Ni2In5 (C2/m)

This crystal was modelled from Cu2In5 (C2/m; itself made from In by substitution) by replacing Cu by Ni.

Method
Our DFT code relaxed the cell in PBEsol, with our DFT code's soft PAW datasets, plane waves to 420 eV, Gaussian smearing of 0.1 eV. A copy was also relaxed with the hybrid HSE06 (our DFT code) and the machine-learned potential SevenNet-0.

Computing times, on virtual CPUs of a shared AMD EPYC server
Method | k-points | One run
PBEsol (our DFT code) | 13×13×2 | 63 s on 1 CPU
r2SCAN (VASP) | 13×13×2 | not given
OFR2 (VASP) | 13×13×2 | not given
HSE06 (our DFT code) | 11×11×2 | 95 s on 6 CPUs
SevenNet-0 | n/a | under 1 s on 1 CPU
One run is the wall time to compute the 7-atom cell from scratch, at fixed geometry with those k-points, plus any analysis of its bands, orbitals and charges, which differs between methods.

A machine-learned potential finds that this structure, once disturbed, distorts and gains at least 109 meV per atom. PBEsol: This metal's phonons change too much with the k-mesh or smearing to give. The properties listed below are for a state with no moment on Ni. HSE06 tends to make a metal's bands too wide and its moments too large, so a GGA is often nearer to measurement. The density of states is a broadened average over interpolated bands, and can be 20% or more from the value at the Fermi level itself.

Structure
{"space_group": "C2/m (No. 12)", "abc_angstrom": [5.593, 3.153, 16.076], "angles": [90, 99.02, 90], "sites": [["Ni", "4i", 0.7239, 0, 0.1184], ["In", "4i", 0.054, 0, 0.4085], ["In", "4i", 0.4478, 0, 0.2348], ["In", "2a", 0, 0, 0]]}

Stability
At 0 K, PBEsol finds a vibration that is very soft or unstable. In PBEsol it is unstable against its elements.

Properties
Property | Method and value
Formation energy (eV/atom) | PBEsol gives 0.069, HSE06 gives 0.029, SevenNet-0 gives 0.026
Volume per atom (Å³) | PBEsol gives 20.00, HSE06 gives 20.60, SevenNet-0 gives 21.04
Density of states at E_F (states/eV per atom) | PBEsol gives 0.50, HSE06 gives 0.36

It has no band gap in PBEsol, and the states at the Fermi level are mainly In p and Ni d. It has none in HSE06 either.